Relaxed structures: CoAg2Al5

In CoAg2Al5, one Al atom in 20 (next to 3 Ag and 9 Al) was replaced by Zn, Ga or Ge. All runs used one cell of 32 atoms, in which the atoms and the lattice relaxed.

CoAg2Al5 (P-3m1), spin-polarized, relaxed in PBE (VASP):
{"group": "P-3m1", "cell": {"a": 2.879, "c": 17.46}, "sites": [["Ag", "2c", 0, 0, 0.2338], ["Al", "1b", 0, 0, 0.5], ["Al", "2d", "1/3", "2/3", 0.3675], ["Al", "2d", "1/3", "2/3", 0.8975], ["Co", "1a", 0, 0, 0]]}

Zn substituting for Al (next to 3 Ag and 9 Al) in CoAg2Al5 (P-3m1), 1 in 20, spin-polarized, relaxed in PBE (VASP):
{"group": "P3m1", "cell": {"a": 5.773, "c": 17.32}, "sites": [["Ag", "1b", "1/3", "2/3", 0.2356], ["Ag", "1b", "1/3", "2/3", 0.7649], ["Ag", "3d", 0.3333, 0.1666, 0.7653], ["Ag", "3d", 0.3334, 0.1667, 0.2352], ["Al", "1a", 0, 0, 0.8974], ["Al", "1b", "1/3", "2/3", 0.4992], ["Al", "1c", "2/3", "1/3", 0.1034], ["Al", "1c", "2/3", "1/3", 0.6314], ["Al", "3d", 0, 0.5, 0.8974], ["Al", "3d", 0.1665, 0.333, 0.631], ["Al", "3d", 0.1665, 0.333, 0.1035], ["Al", "3d", 0.3332, 0.1666, 0.499], ["Al", "3d", 0.5004, 0.0007, 0.3675], ["Co", "1b", "1/3", "2/3", 0.0004], ["Co", "3d", 0.3333, 0.1666, 0.0004], ["Zn", "1a", 0, 0, 0.3702]]}

Ga substituting for Al (next to 3 Ag and 9 Al) in CoAg2Al5 (P-3m1), 1 in 20, spin-polarized, relaxed in PBE (VASP):
{"group": "P3m1", "cell": {"a": 5.761, "c": 17.487}, "sites": [["Ag", "1b", "1/3", "2/3", 0.2353], ["Ag", "1b", "1/3", "2/3", 0.7665], ["Ag", "3d", 0.3333, 0.1667, 0.7664], ["Ag", "3d", 0.3343, 0.1671, 0.232], ["Al", "1a", 0, 0, 0.8974], ["Al", "1b", "1/3", "2/3", 0.4997], ["Al", "1c", "2/3", "1/3", 0.1016], ["Al", "1c", "2/3", "1/3", 0.6335], ["Al", "3d", 0, 0.5, 0.8976], ["Al", "3d", 0.1667, 0.3334, 0.6327], ["Al", "3d", 0.1668, 0.3335, 0.1023], ["Al", "3d", 0.3347, 0.1674, 0.501], ["Al", "3d", 0.5004, 0.0008, 0.3671], ["Co", "1b", "1/3", "2/3", 0], ["Co", "3d", 0.3324, 0.1662, 0.9998], ["Ga", "1a", 0, 0, 0.3693]]}

Ge substituting for Al (next to 3 Ag and 9 Al) in CoAg2Al5 (P-3m1), 1 in 20, spin-polarized, relaxed in PBE (VASP):
{"group": "P3m1", "cell": {"a": 5.754, "c": 17.581}, "sites": [["Ag", "1b", "1/3", "2/3", 0.2358], ["Ag", "1b", "1/3", "2/3", 0.7666], ["Ag", "3d", 0.3332, 0.1666, 0.7672], ["Ag", "3d", 0.3346, 0.1673, 0.2299], ["Al", "1a", 0, 0, 0.8972], ["Al", "1b", "1/3", "2/3", 0.4991], ["Al", "1c", "2/3", "1/3", 0.1003], ["Al", "1c", "2/3", "1/3", 0.6351], ["Al", "3d", 0.1661, 0.3322, 0.6335], ["Al", "3d", 0.1669, 0.3338, 0.1017], ["Al", "3d", 0.3363, 0.1681, 0.502], ["Al", "3d", 0.5001, 0.0001, 0.8979], ["Al", "3d", 0.5007, 0.0013, 0.3665], ["Co", "1b", "1/3", "2/3", 0.9998], ["Co", "3d", 0.3313, 0.1656, 0.9994], ["Ge", "1a", 0, 0, 0.372]]}
